Relaxed structures: Si3N4

In Si3N4, one Si atom in 12 was replaced by Al, Ge or In. All runs used one cell of 28 atoms, in which the atoms and the lattice relaxed.

Al substituting for Si in Si3N4 (I-43d), 1 in 12, relaxed in PBE (VASP):
{"group": "P-4", "cell": {"a": 6.51, "c": 6.545}, "sites": [["Al", "1c", 0.5, 0.5, 0], ["N", "4h", 0.0339, 0.2797, 0.0929], ["N", "4h", 0.0346, 0.215, 0.6545], ["N", "4h", 0.2188, 0.5314, 0.4029], ["N", "4h", 0.2676, 0.5317, 0.8355], ["Si", "1b", 0, 0, 0.5], ["Si", "2g", 0, 0.5, 0.2465], ["Si", "4h", 0.1202, 0.7482, 0.8717], ["Si", "4h", 0.2481, 0.3764, 0.6231]]}

Ge substituting for Si in Si3N4 (I-43d), 1 in 12, relaxed in PBE (VASP):
{"group": "P-4", "cell": {"a": 6.51, "c": 6.539}, "sites": [["Ge", "1c", 0.5, 0.5, 0], ["N", "4h", 0.0332, 0.2165, 0.6546], ["N", "4h", 0.0334, 0.2803, 0.0927], ["N", "4h", 0.2186, 0.5315, 0.4034], ["N", "4h", 0.2701, 0.5327, 0.8351], ["Si", "1b", 0, 0, 0.5], ["Si", "2g", 0, 0.5, 0.2472], ["Si", "4h", 0.12, 0.7513, 0.8727], ["Si", "4h", 0.2484, 0.3743, 0.6208]]}
